Relaxed structures: HgGa2S4

Biaxial strain was applied to HgGa2S4 in the (001) plane. Positive strain is tensile. The atoms and the rest of the lattice relaxed, so that the only stress is the imposed one.

HgGa2S4 (Ama2), relaxed in PBEsol (GPAW):
{"group": "Ama2", "cell": {"a": 7.715, "b": 7.741, "c": 10.599}, "sites": [["Ga", "4a", 0, 0, 0.4706], ["Ga", "4b", 0.25, 0.27, 0.73], ["Hg", "4a", 0, 0, 0.9899], ["S", "4b", 0.25, 0.013, 0.6033], ["S", "4b", 0.25, 0.0301, 0.1363], ["S", "8c", 0.0053, 0.2409, 0.344]]}

HgGa2S4 (Ama2), -1.2% biaxial strain in the (001) plane, relaxed in r2SCAN (VASP):
{"group": "Ama2", "cell": {"a": 7.676, "b": 7.713, "c": 10.759}, "sites": [["Ga", "4a", 0, 0, 0.471], ["Ga", "4b", 0.25, 0.2714, 0.7303], ["Hg", "4a", 0, 0, 0.989], ["S", "4b", 0.25, 0.0181, 0.6009], ["S", "4b", 0.25, 0.0264, 0.1354], ["S", "8c", 0.0007, 0.2384, 0.3458]]}

HgGa2S4 (Ama2), -1.2% biaxial strain in the (001) plane, relaxed in PBEsol (GPAW):
{"group": "Ama2", "cell": {"a": 7.622, "b": 7.648, "c": 10.743}, "sites": [["Ga", "4a", 0, 0, 0.4707], ["Ga", "4b", 0.25, 0.2708, 0.7301], ["Hg", "4a", 0, 0, 0.99], ["S", "4b", 0.25, 0.0115, 0.6031], ["S", "4b", 0.25, 0.0331, 0.1366], ["S", "8c", 0.0073, 0.2415, 0.3439]]}

HgGa2S4 (Ama2), +1.2% biaxial strain in the (001) plane, relaxed in r2SCAN (VASP):
{"group": "Ama2", "cell": {"a": 7.863, "b": 7.901, "c": 10.467}, "sites": [["Ga", "4a", 0, 0, 0.4714], ["Ga", "4b", 0.25, 0.2709, 0.7301], ["Hg", "4a", 0, 0, 0.9885], ["S", "4b", 0.25, 0.021, 0.6019], ["S", "4b", 0.25, 0.0213, 0.1338], ["S", "8c", 0.003, 0.2633, 0.8463]]}

HgGa2S4 (Ama2), +1.2% biaxial strain in the (001) plane, relaxed in PBEsol (GPAW):
{"group": "Ama2", "cell": {"a": 7.808, "b": 7.834, "c": 10.452}, "sites": [["Ga", "4a", 0, 0, 0.4706], ["Ga", "4b", 0.25, 0.2695, 0.7299], ["Hg", "4a", 0, 0, 0.99], ["S", "4b", 0.25, 0.0144, 0.6035], ["S", "4b", 0.25, 0.0273, 0.1359], ["S", "8c", 0.0033, 0.2404, 0.3442]]}

HgGa2S4 (Ama2), +2.4% biaxial strain in the (001) plane, relaxed in r2SCAN (VASP):
{"group": "Ama2", "cell": {"a": 7.956, "b": 7.994, "c": 10.317}, "sites": [["Ga", "4a", 0, 0, 0.4713], ["Ga", "4b", 0.25, 0.2705, 0.7299], ["Hg", "4a", 0, 0, 0.9887], ["S", "4b", 0.25, 0.019, 0.1332], ["S", "4b", 0.25, 0.0225, 0.6021], ["S", "8c", 0.0049, 0.264, 0.8465]]}

HgGa2S4 (Ama2), +2.4% biaxial strain in the (001) plane, relaxed in PBEsol (GPAW):
{"group": "Ama2", "cell": {"a": 7.9, "b": 7.927, "c": 10.302}, "sites": [["Ga", "4a", 0, 0, 0.4704], ["Ga", "4b", 0.25, 0.2689, 0.7298], ["Hg", "4a", 0, 0, 0.9902], ["S", "4b", 0.25, 0.0159, 0.6035], ["S", "4b", 0.25, 0.0247, 0.1355], ["S", "8c", 0.0014, 0.2399, 0.3444]]}

HgGa2S4 (Ama2), +2.4% biaxial strain in the (001) plane, other dimensions held, relaxed in r2SCAN (VASP):
{"group": "Ama2", "cell": {"a": 7.956, "b": 7.994, "c": 10.614}, "sites": [["Ga", "4a", 0, 0, 0.4711], ["Ga", "4b", 0.25, 0.2715, 0.7303], ["Hg", "4a", 0, 0, 0.989], ["S", "4b", 0.25, 0.0175, 0.1316], ["S", "4b", 0.25, 0.0256, 0.5997], ["S", "8c", 0.0072, 0.2642, 0.8482]]}

HgGa2S4 (Ama2), +2.4% biaxial strain in the (001) plane, other dimensions held, relaxed in PBEsol (GPAW):
{"group": "Ama2", "cell": {"a": 7.9, "b": 7.927, "c": 10.599}, "sites": [["Ga", "4a", 0, 0, 0.4708], ["Ga", "4b", 0.25, 0.2703, 0.7301], ["Hg", "4a", 0, 0, 0.99], ["S", "4b", 0.25, 0.0196, 0.6013], ["S", "4b", 0.25, 0.0231, 0.1332], ["S", "8c", 0.0012, 0.2608, 0.8464]]}
